Relaxed structures: Re4S5Se3

Biaxial strain was applied to Re4S5Se3 in the (001) plane. Positive strain is tensile. Indices refer to the conventional cell of the ordered crystal (Pm). The atoms and the rest of the lattice relaxed, so that the only stress is the imposed one.

Re4S5Se3 (Pm), -1.5% biaxial strain in the (001) plane, relaxed in PBE+D3(BJ) (VASP):
{"group": "Pm", "cell": {"a": 5.664, "b": 3.006, "c": 12.664, "beta": 90.84}, "sites": [["Re", "1a", 0.1369, 0, 0.2565], ["Re", "1a", 0.7794, 0, 0.7406], ["Re", "1b", 0.3626, 0.5, 0.7415], ["Re", "1b", 0.721, 0.5, 0.2558], ["S", "1a", 0.1347, 0, 0.6325], ["S", "1a", 0.849, 0, 0.1197], ["S", "1a", 0.8518, 0, 0.3911], ["S", "1b", 0.3673, 0.5, 0.3647], ["S", "1b", 0.6481, 0.5, 0.6075], ["Se", "1a", 0.1382, 0, 0.8675], ["Se", "1b", 0.3604, 0.5, 0.13], ["Se", "1b", 0.6505, 0.5, 0.8926]]}

Re4S5Se3 (Pm), -3% biaxial strain in the (001) plane, relaxed in PBE+D3(BJ) (VASP):
{"group": "Pm", "cell": {"a": 5.577, "b": 2.961, "c": 12.799, "beta": 90.81}, "sites": [["Re", "1a", 0.1372, 0, 0.2566], ["Re", "1a", 0.781, 0, 0.7402], ["Re", "1b", 0.3617, 0.5, 0.7414], ["Re", "1b", 0.7195, 0.5, 0.2561], ["S", "1a", 0.1357, 0, 0.6313], ["S", "1a", 0.8485, 0, 0.1197], ["S", "1a", 0.8519, 0, 0.3915], ["S", "1b", 0.3666, 0.5, 0.3658], ["S", "1b", 0.6483, 0.5, 0.6072], ["Se", "1a", 0.1386, 0, 0.8687], ["Se", "1b", 0.3599, 0.5, 0.1291], ["Se", "1b", 0.6512, 0.5, 0.8925]]}

Re4S5Se3 (Pm), -4.5% biaxial strain in the (001) plane, relaxed in PBE+D3(BJ) (VASP):
{"group": "Pm", "cell": {"a": 5.491, "b": 2.915, "c": 12.932, "beta": 90.73}, "sites": [["Re", "1a", 0.1376, 0, 0.2569], ["Re", "1a", 0.7852, 0, 0.7397], ["Re", "1b", 0.3597, 0.5, 0.741], ["Re", "1b", 0.7158, 0.5, 0.2566], ["S", "1a", 0.1386, 0, 0.6291], ["S", "1a", 0.8463, 0, 0.1201], ["S", "1a", 0.8501, 0, 0.3917], ["S", "1b", 0.3639, 0.5, 0.3675], ["S", "1b", 0.6502, 0.5, 0.6071], ["Se", "1a", 0.141, 0, 0.8707], ["Se", "1b", 0.358, 0.5, 0.1276], ["Se", "1b", 0.6537, 0.5, 0.892]]}

Re4S5Se3 (Pm), -4.5% biaxial strain in the (001) plane, other dimensions held, relaxed in PBE+D3(BJ) (VASP):
{"group": "Pm", "cell": {"a": 5.491, "b": 2.915, "c": 12.523, "beta": 90.81}, "sites": [["Re", "1a", 0.1358, 0, 0.2575], ["Re", "1a", 0.7874, 0, 0.7392], ["Re", "1b", 0.3613, 0.5, 0.7404], ["Re", "1b", 0.7137, 0.5, 0.2569], ["S", "1a", 0.14, 0, 0.625], ["S", "1a", 0.8452, 0, 0.1167], ["S", "1a", 0.8488, 0, 0.3959], ["S", "1b", 0.3625, 0.5, 0.3715], ["S", "1b", 0.651, 0.5, 0.6029], ["Se", "1a", 0.1432, 0, 0.8741], ["Se", "1b", 0.3556, 0.5, 0.1243], ["Se", "1b", 0.6556, 0.5, 0.8954]]}
